Relaxed structures: Y3NiAl3

In Y3NiAl3, one Ni atom in 4 was replaced by Co, Cu or Au. All runs used one cell of 28 atoms, in which the atoms and the lattice relaxed.

Y3NiAl3 (P-1), relaxed in PBEsol (our DFT code):
{"group": "P-1", "cell": {"a": 3.642, "b": 5.962, "c": 14.751, "alpha": 82.32, "beta": 82.92, "gamma": 72.23}, "sites": [["Al", "2i", 0.3152, 0.8306, 0.5389], ["Al", "2i", 0.4037, 0.116, 0.077], ["Al", "2i", 0.4814, 0.8078, 0.2291], ["Ni", "2i", 0.3019, 0.0244, 0.3724], ["Y", "2i", 0.014, 0.3596, 0.6121], ["Y", "2i", 0.1282, 0.6652, 0.0778], ["Y", "2i", 0.2408, 0.7606, 0.7575]]}

Y3NiAl3 (P-1), relaxed in HSE06 (our DFT code):
{"group": "P-1", "cell": {"a": 3.735, "b": 6.009, "c": 14.793, "alpha": 93.21, "beta": 97.24, "gamma": 108.1}, "sites": [["Al", "2i", 0.1481, 0.8349, 0.4611], ["Al", "2i", 0.2906, 0.8097, 0.7711], ["Al", "2i", 0.4801, 0.884, 0.0766], ["Ni", "2i", 0.3282, 0.0293, 0.6268], ["Y", "2i", 0.0034, 0.7652, 0.2422], ["Y", "2i", 0.2032, 0.3286, 0.0778], ["Y", "2i", 0.3699, 0.3528, 0.3876]]}

Co substituting for Ni in Y3NiAl3 (P-1), 1 in 4, relaxed in PBEsol (our DFT code):
28
Lattice="5.6765 1.8188 0.0163 0.0008 7.2727 0.0003 1.4272 -1.8174 14.5655" pbc="T T T"
Al 0.751 1.736 1.124
Y 3.853 1.808 1.112
Al 0.783 5.536 1.128
Y 3.919 5.466 1.178
Al 4.9 3.557 3.355
Al 4.933 7.355 3.36
Y 1.686 3.626 3.512
Y 1.749 0.012 3.562
Ni 0.675 1.824 5.422
Ni 0.7 5.449 5.427
Y 4.199 5.457 5.635
Y 4.206 1.816 5.72
Al 1.619 0.006 6.73
Al 1.639 3.631 6.708
Al 5.477 3.648 7.858
Al 5.493 7.263 7.864
Y 2.901 1.803 8.921
Y 2.874 5.475 8.923
Co 6.403 1.829 9.154
Ni 6.429 5.444 9.153
Y 5.424 0.023 11.024
Y 5.39 3.614 11.025
Al 2.183 0.037 11.222
Al 2.184 3.601 11.235
Y 3.218 5.458 13.395
Y 3.206 1.815 13.477
Al 6.33 1.829 13.467
Al 6.339 5.447 13.458

Co substituting for Ni in Y3NiAl3 (P-1), 1 in 4, relaxed in vdW-DF2 (VASP):
28
Lattice="5.6928 1.9545 -0.0258 0.0009 7.8149 0.0006 1.323 -1.9524 14.5308" pbc="T T T"
Al 0.81 1.95 1.116
Y 3.968 1.95 1.112
Al 0.813 5.866 1.112
Y 3.972 5.867 1.122
Al 4.913 3.901 3.323
Al 4.918 7.824 3.324
Y 1.688 3.907 3.478
Y 1.694 7.817 3.481
Ni 0.803 1.955 5.468
Ni 0.805 5.859 5.466
Y 4.205 1.954 5.612
Y 4.213 5.862 5.608
Al 1.621 0.001 6.708
Al 1.648 3.908 6.693
Al 5.379 3.894 7.807
Al 5.382 7.829 7.806
Y 2.806 1.94 8.906
Y 2.779 5.881 8.904
Co 6.212 1.956 9.042
Ni 6.213 5.86 9.029
Y 5.352 0.036 11.005
Y 5.339 3.875 11.006
Al 2.099 0.007 11.18
Al 2.094 3.902 11.19
Y 3.048 1.952 13.398
Al 6.211 1.959 13.407
Y 3.046 5.865 13.386
Al 6.204 5.86 13.39

Co substituting for Ni in Y3NiAl3 (P-1), 1 in 4, relaxed in r2SCAN (our DFT code):
28
Lattice="5.6664 1.9102 -0.0329 0.0019 7.6348 0.0004 1.2984 -1.9074 14.3727" pbc="T T T"
Al 0.782 1.898 1.108
Y 3.939 1.907 1.099
Al 0.787 5.738 1.105
Y 3.948 5.733 1.116
Al 4.934 3.806 3.307
Al 4.941 7.652 3.308
Y 1.692 3.816 3.464
Y 1.704 7.638 3.467
Ni 0.766 1.911 5.405
Ni 0.772 5.724 5.402
Y 4.18 1.91 5.572
Y 4.183 5.728 5.562
Al 1.547 0 6.638
Al 1.56 3.819 6.63
Al 5.405 3.81 7.704
Al 5.409 7.645 7.706
Y 2.781 1.895 8.776
Y 2.756 5.745 8.783
Co 6.194 1.913 8.939
Ni 6.199 5.724 8.929
Y 5.298 0.031 10.859
Y 5.277 3.79 10.859
Al 2.03 0.016 11.031
Al 2.026 3.802 11.042
Y 3.027 1.905 13.247
Al 6.189 1.917 13.248
Y 3.023 5.732 13.224
Al 6.184 5.723 13.235

Co substituting for Ni in Y3NiAl3 (P-1), 1 in 4, relaxed in HSE06 (our DFT code):
28
Lattice="5.6998 1.8793 -0.0071 0.0041 7.5043 -0.0008 1.3727 -1.877 14.5229" pbc="T T T"
Al 0.764 1.83 1.114
Y 3.923 1.873 1.105
Al 0.786 5.673 1.12
Y 3.969 5.64 1.152
Al 4.939 3.699 3.332
Al 4.969 7.568 3.34
Y 1.725 0.013 3.525
Y 1.677 3.743 3.507
Ni 0.72 1.875 5.43
Ni 0.762 5.63 5.445
Y 4.24 5.632 5.611
Y 4.247 1.879 5.686
Al 1.592 0.013 6.712
Al 1.602 3.741 6.69
Al 5.483 3.758 7.81
Al 5.49 7.503 7.815
Y 2.84 1.857 8.905
Y 2.801 5.651 8.871
Co 6.314 1.887 9.06
Ni 6.353 5.619 9.075
Y 5.396 0.028 10.973
Y 5.393 3.724 10.98
Al 2.112 -0.003 11.173
Al 2.123 3.749 11.194
Y 3.116 1.867 13.402
Al 6.293 1.872 13.409
Y 3.135 5.632 13.372
Al 6.303 5.636 13.402

Cu substituting for Ni in Y3NiAl3 (P-1), 1 in 4, relaxed in PBEsol (our DFT code):
28
Lattice="5.6808 1.8282 0.0171 -0.0004 7.314 0.0016 1.4296 -1.8255 14.5632" pbc="T T T"
Al 0.764 1.839 1.117
Al 0.778 5.475 1.129
Y 3.902 5.482 1.142
Y 3.887 1.834 1.151
Al 4.913 3.635 3.346
Al 4.922 7.337 3.35
Y 1.709 0.004 3.526
Y 1.691 3.654 3.536
Ni 0.653 1.835 5.417
Ni 0.686 5.479 5.43
Y 4.167 5.485 5.613
Y 4.206 1.827 5.672
Al 1.624 0.021 6.704
Al 1.628 3.638 6.717
Al 5.479 7.244 7.847
Al 5.486 3.726 7.862
Y 2.945 5.471 8.877
Y 2.965 1.854 8.962
Cu 6.377 1.823 9.14
Ni 6.494 5.491 9.18
Y 5.424 3.708 11.092
Y 5.337 7.268 11.076
Al 2.18 -0.085 11.235
Al 2.211 3.749 11.23
Y 3.195 1.831 13.401
Al 6.324 1.792 13.443
Y 3.24 5.489 13.479
Al 6.353 5.53 13.471

Cu substituting for Ni in Y3NiAl3 (P-1), 1 in 4, relaxed in HSE06 (our DFT code):
28
Lattice="5.7138 1.8758 0.0163 -0.0021 7.5096 0.0012 1.4366 -1.8754 14.6038" pbc="T T T"
Al 0.768 1.888 1.117
Y 3.944 1.879 1.15
Al 0.784 5.622 1.128
Y 3.962 5.628 1.148
Al 4.949 3.726 3.351
Al 4.96 7.534 3.355
Y 1.694 0.003 3.522
Y 1.667 3.751 3.548
Ni 0.683 1.874 5.445
Ni 0.716 5.636 5.46
Y 4.224 5.627 5.606
Y 4.268 1.875 5.685
Al 1.616 0.022 6.71
Al 1.606 3.736 6.724
Al 5.534 3.842 7.888
Al 5.525 7.417 7.869
Y 2.921 5.612 8.899
Y 2.939 1.91 8.988
Cu 6.367 1.87 9.148
Ni 6.518 5.637 9.202
Y 5.48 3.807 11.135
Y 5.396 7.457 11.118
Al 2.194 -0.082 11.276
Al 2.215 3.845 11.264
Y 3.177 1.878 13.438
Al 6.361 1.837 13.486
Y 3.222 5.635 13.523
Al 6.389 5.674 13.515

Au substituting for Ni in Y3NiAl3 (P-1), 1 in 4, relaxed in PBEsol (our DFT code):
28
Lattice="5.4015 2.1251 -0.1351 -0.0036 8.5109 0.006 0.9656 -2.1154 13.4461" pbc="T T T"
Al 0.807 2.144 1.016
Y 3.898 2.12 0.965
Al 0.819 6.361 1.046
Y 3.893 6.379 0.992
Al 4.764 4.232 3.103
Y 1.591 8.534 3.103
Al 4.778 8.522 3.137
Y 1.554 4.215 3.2
Y 3.8 6.348 4.994
Y 3.974 2.156 5.105
Ni 0.91 2.122 5.22
Ni 0.908 6.408 5.217
Al 1.75 0.009 6.093
Al 1.395 4.274 6.241
Al 4.743 8.373 7.044
Al 4.81 4.411 7.075
Au 5.464 2.127 8.034
Y 2.42 2.165 8.231
Y 2.464 6.37 8.242
Ni 5.435 6.402 8.203
Y 4.798 -0.015 10.172
Al 1.608 4.261 10.227
Y 4.777 4.292 10.186
Al 1.667 0.017 10.269
Al 5.552 2.143 12.289
Al 5.558 6.383 12.311
Y 2.479 2.151 12.351
Y 2.475 6.383 12.375

Au substituting for Ni in Y3NiAl3 (P-1), 1 in 4, relaxed in vdW-DF2 (VASP):
28
Lattice="5.463 2.2138 -0.1529 0.001 8.8539 0.0011 0.9397 -2.2081 13.6698" pbc="T T T"
Al 0.833 2.223 1.026
Y 3.984 2.21 0.959
Al 0.853 6.63 1.048
Y 3.985 6.641 0.977
Al 4.792 4.409 3.115
Y 1.583 8.881 3.116
Al 4.816 8.869 3.13
Y 1.554 4.391 3.192
Y 3.894 6.617 5.038
Y 4.037 2.232 5.157
Ni 0.932 6.662 5.317
Ni 0.935 2.213 5.352
Al 1.838 -0.001 6.166
Al 1.534 4.453 6.302
Al 4.702 4.587 7.197
Al 4.704 8.695 7.162
Au 5.45 2.208 8.16
Ni 5.467 6.642 8.276
Y 2.34 2.247 8.371
Y 2.437 6.628 8.386
Al 1.62 4.428 10.42
Y 4.824 4.466 10.39
Y 4.847 8.822 10.363
Al 1.688 0.01 10.486
Al 5.566 2.218 12.487
Al 5.575 6.642 12.506
Y 2.433 2.231 12.572
Y 2.433 6.632 12.584

Au substituting for Ni in Y3NiAl3 (P-1), 1 in 4, relaxed in r2SCAN (our DFT code):
28
Lattice="5.4446 2.1583 -0.1395 -0.0018 8.6394 0.0047 0.9647 -2.1493 13.5302" pbc="T T T"
Al 0.802 2.172 1.023
Y 3.944 2.154 0.968
Al 0.817 6.464 1.047
Y 3.943 6.478 0.99
Al 4.819 4.301 3.126
Al 4.834 8.65 3.147
Y 1.595 8.661 3.113
Y 1.566 4.285 3.204
Y 3.852 6.453 5.031
Y 4.019 2.18 5.139
Ni 0.919 2.153 5.266
Ni 0.918 6.502 5.255
Al 1.737 0.004 6.123
Al 1.392 4.339 6.267
Al 4.863 4.477 7.123
Al 4.81 8.496 7.096
Au 5.486 2.16 8.082
Ni 5.468 6.493 8.236
Y 2.412 2.197 8.275
Y 2.467 6.465 8.285
Y 4.833 -0.014 10.24
Al 1.658 0.016 10.334
Al 1.593 4.325 10.286
Y 4.813 4.353 10.254
Y 2.471 2.181 12.432
Al 5.598 2.173 12.363
Y 2.471 6.478 12.447
Al 5.604 6.482 12.382

Au substituting for Ni in Y3NiAl3 (P-1), 1 in 4, relaxed in HSE06 (our DFT code):
28
Lattice="5.4323 2.1756 -0.1489 -0.0028 8.711 0.0035 0.9381 -2.1691 13.4508" pbc="T T T"
Al 0.804 2.189 1.017
Y 3.951 2.17 0.952
Al 0.82 6.518 1.041
Y 3.949 6.532 0.976
Al 4.807 4.338 3.11
Y 1.592 8.737 3.07
Al 4.828 8.72 3.133
Y 1.562 4.314 3.174
Y 3.841 6.507 4.989
Y 4.012 2.199 5.097
Ni 0.92 2.171 5.28
Ni 0.92 6.552 5.252
Al 1.756 -0.003 6.072
Al 1.418 4.379 6.233
Al 4.758 8.565 7.047
Al 4.794 4.518 7.083
Au 5.459 2.181 7.985
Ni 5.423 6.546 8.141
Y 2.38 2.197 8.225
Y 2.438 6.534 8.241
Y 4.804 -0.006 10.18
Al 1.552 4.356 10.202
Y 4.773 4.373 10.198
Al 1.626 0.014 10.27
Al 5.556 2.188 12.284
Al 5.558 6.531 12.295
Y 2.423 2.2 12.359
Y 2.423 6.526 12.371
